Relaxed structures: Cu2SiS3

In Cu2SiS3, a fraction x of the S atoms was replaced by Se. Every composition used one cell of 12 atoms with 6 of these sites, and the atoms and the lattice relaxed.

Cu2SiS3 (Cmc21), relaxed in HSE06 (VASP):
{"group": "Cmc2_1", "cell": {"a": 11.002, "b": 6.418, "c": 6.052}, "sites": [["Cu", "8b", 0.1609, 0.1614, 0.5009], ["S", "4a", 0, 0.3495, 0.6608], ["S", "8b", 0.1596, 0.1807, 0.1227], ["Si", "4a", 0, 0.3325, 0.0304]]}

Cu2SiS3 (Cmc21), relaxed in PBEsol (GPAW):
{"group": "Cmc2_1", "cell": {"a": 10.857, "b": 6.319, "c": 6.024}, "sites": [["Cu", "8b", 0.161, 0.1647, 0.5001], ["S", "4a", 0, 0.3425, 0.6561], ["S", "8b", 0.1635, 0.1747, 0.1263], ["Si", "4a", 0, 0.3299, 0.0296]]}

Cu4Si2SeS5 (Cm), relaxed in PBEsol (GPAW):
{"group": "Cm", "cell": {"a": 6.384, "b": 10.925, "c": 6.105, "beta": 90.39}, "sites": [["Cu", "4b", 0.1631, 0.1608, 0.4993], ["Cu", "4b", 0.3443, 0.3276, 0.0071], ["S", "2a", 0.3389, 0, 0.3425], ["S", "4b", 0.172, 0.1631, 0.8703], ["S", "4b", 0.3248, 0.3355, 0.3737], ["Se", "2a", 0.1639, 0.5, 0.8475], ["Si", "2a", 0.169, 0.5, 0.459], ["Si", "2a", 0.3199, 0, 0.9732]]}

Cu4Si2SeS5 (Cm), relaxed in r2SCAN (VASP):
{"group": "Cm", "cell": {"a": 6.419, "b": 10.975, "c": 6.122, "beta": 90.48}, "sites": [["Cu", "4b", 0.1619, 0.1611, 0.4991], ["Cu", "4b", 0.3454, 0.3276, 0.007], ["S", "2a", 0.3422, 0, 0.3404], ["S", "4b", 0.1742, 0.1613, 0.8719], ["S", "4b", 0.3223, 0.3375, 0.3743], ["Se", "2a", 0.1609, 0.5, 0.8456], ["Si", "2a", 0.1684, 0.5, 0.4592], ["Si", "2a", 0.3209, 0, 0.9732]]}

Cu2SiSe2S (Cmc21), relaxed in PBEsol (GPAW):
{"group": "Cmc2_1", "cell": {"a": 11.367, "b": 6.542, "c": 6.205}, "sites": [["Cu", "8b", 0.151, 0.1741, 0.4935], ["S", "4a", 0, 0.3467, 0.3463], ["Se", "8b", 0.1654, 0.1739, 0.8748], ["Si", "4a", 0, 0.3383, 0.9787]]}

Cu4Si2Se5S (Cm), relaxed in PBEsol (GPAW):
{"group": "Cm", "cell": {"a": 6.612, "b": 11.438, "c": 6.29, "beta": 90.39}, "sites": [["Cu", "4b", 0.1654, 0.1631, 0.4995], ["Cu", "4b", 0.328, 0.3494, 0.0077], ["S", "2a", 0.1573, 0.5, 0.155], ["Se", "2a", 0.3393, 0, 0.6493], ["Se", "4b", 0.1748, 0.1664, 0.1244], ["Se", "4b", 0.3282, 0.3355, 0.6295], ["Si", "2a", 0.171, 0.5, 0.5179], ["Si", "2a", 0.3398, 0, 0.0324]]}

Cu4Si2Se5S (Cm), relaxed in r2SCAN (VASP):
{"group": "Cm", "cell": {"a": 6.648, "b": 11.495, "c": 6.309, "beta": 90.46}, "sites": [["Cu", "4b", 0.164, 0.1629, 0.5003], ["Cu", "4b", 0.3293, 0.3496, 0.0076], ["S", "2a", 0.1549, 0.5, 0.1564], ["Se", "2a", 0.3418, 0, 0.651], ["Se", "4b", 0.1778, 0.1644, 0.124], ["Se", "4b", 0.3254, 0.3372, 0.6278], ["Si", "2a", 0.1696, 0.5, 0.5176], ["Si", "2a", 0.3408, 0, 0.0324]]}
